Crystal record: Ta2Pt (I4/mmm)

The starting structure is a calculated one from the Alexandria database (agm003158337).

How was it computed?
r2SCAN: meta-GGA DFT (VASP), gave the structure
PBEsol: plane-wave DFT (Quantum ESPRESSO), relaxed for itself
PET-OMAD-S: machine-learned potential, relaxed for itself

Computing times, on virtual CPUs of a shared Intel Xeon server
Method | k-points | One run
r2SCAN (VASP) | 12×12×12 | not given
r2SCAN (GPAW) | 12×12×12 | 13 min on 2 CPUs
PBEsol (Quantum ESPRESSO) | 12×12×12 | not given
OFR2 (VASP) | 12×12×12 | not given
TM (VASP) | 12×12×12 | not given
PET-OMAD-S | n/a | under 1 s on 1 CPU
One run is the wall time to compute the 3-atom cell from scratch, at fixed geometry with those k-points, plus any analysis of its bands, orbitals and charges, which differs between methods.

The Fermi velocity is from interpolated bands, which at times puts it 10 to 20% too low. The density of states is a broadened average over interpolated bands, and can be 20% or more from the value at the Fermi level itself.

Where are the atoms?
data_Ta2Pt
_symmetry_space_group_name_H-M 'I4/mmm'
_symmetry_Int_Tables_number 139
_cell_length_a 2.825
_cell_length_b 2.825
_cell_length_c 12.725
_cell_angle_alpha 90
_cell_angle_beta 90
_cell_angle_gamma 90
loop_
_atom_site_label
_atom_site_fract_x
_atom_site_fract_y
_atom_site_fract_z
Ta1 0 0 0.3386
Pt1 0 0 0

What does the calculation predict?
Property | r2SCAN | PBEsol | PET-OMAD-S
Formation energy (eV/atom) | −0.460 | −0.435 | −0.429
Volume per atom (Å³) | 16.92 | 16.55 | 16.53
Bulk modulus (GPa) | n/a | n/a | 237
Density of states at E_F (states/eV per atom) | 0.93 | 0.95 | n/a
Mean Fermi velocity (10⁵ m/s) | 4.0 | 4.0 | n/a

It has no band gap in r2SCAN, and the states at the Fermi level are mainly Ta d.

What is known of its stability?
At 0 K, PET-OMAD-S finds no imaginary vibration in a supercell of 12 atoms.